Crystal record: RhGaS (Pmn21)

This crystal was modelled from IrGaS (Pmn21) by replacing Ir by Rh.

Method
We optimised the atoms and lattice with plane-wave r2SCAN in our DFT code, keeping the symmetry. We then ran RPA@r2SCAN (VASP) on the result. For comparison we relaxed it with the hybrid HSE06 (our DFT code) and PBEsol (our DFT code).

Computing times, on virtual CPUs of a shared AMD EPYC server
Method | k-points | One run
r2SCAN (our DFT code) | 13×7×6 | 84 s on 1 CPU
r2SCAN (VASP) | 13×7×6 | not given
PBEsol (our DFT code) | 13×7×6 | 57 s on 1 CPU
r2SCAN (our DFT code, second run) | 13×7×6 | 43 s on 1 CPU
DD-RSH-CAM (our DFT code) | 8×4×4 | 61 s on 2 CPUs
HSE06 (our DFT code) | 12×7×6 | 57 s on 6 CPUs
RPA@r2SCAN (VASP) | n/a | not given
PBEsol+DMFT (w2dynamics) | 12×6×6 | not given
One run is the wall time to compute the 6-atom cell from scratch, at fixed geometry with those k-points, plus any analysis of its bands, orbitals and charges, which differs between methods. One run of DD-RSH-CAM (our DFT code) leaves out the run for its permittivity. The RPA's time for a cell covers about twenty starts of its program, on the primitive cell and several k-meshes, which count as one run. DMFT's k-points and times are for primitive cells, which can have fewer atoms, and one run covers its bands and all the iterations of its loop.

The formation energy's elemental references include the S8 molecule. The RPA's numerical error is about 5 meV per atom in a crystal with a clear gap and 15 in one without, or at times three times that, so it doesn't resolve smaller differences.

Structure
The crystal is orthorhombic (Pmn21). Its primitive cell in POSCAR format:
RhGaS
1.0
2.9225 0 0
0 5.418 0
0 0 6.1496
S Ga Rh
2 2 2
Direct
0 0.4253 0.7389
0.5 0.5747 0.2389
0 0.0812 0.996
0.5 0.9188 0.496
0 0.2766 0.3555
0.5 0.7234 0.8555

Properties
Band gap (eV): r2SCAN gives 0.46, HSE06 gives 0.82, PBEsol gives 0.29
Formation energy (eV/atom): r2SCAN gives −0.590, HSE06 gives −0.670, PBEsol gives −0.573, RPA@r2SCAN gives −0.598
Volume per atom (Å³): r2SCAN gives 16.23, HSE06 gives 16.06, PBEsol gives 15.77
Bulk modulus (GPa): HSE06 gives 124, PBEsol gives 134
Harmonic-mean electron mass (m_e): HSE06 gives 0.629
Harmonic-mean hole mass (m_e): HSE06 gives 0.43

In r2SCAN the gap is indirect. GAM in the program VASP disagrees on the formation energy, giving −0.270 eV/atom. Dynamical mean-field theory (PBEsol+DMFT in w2dynamics; U = 4.5 eV and J = 0.67 eV on Rh d; a static U of 3 eV on S p) describes the paramagnet at 600 K. Such results depend on U and J, and a gap is typically 0.6 eV off. The paramagnet is an insulator, whose states are 40% Rh d just below the gap and 48% just above. It has a gap of about 0.4 eV and no large unscreened d moment.

Stability
At 0 K, r2SCAN finds no imaginary vibration at the zone centre.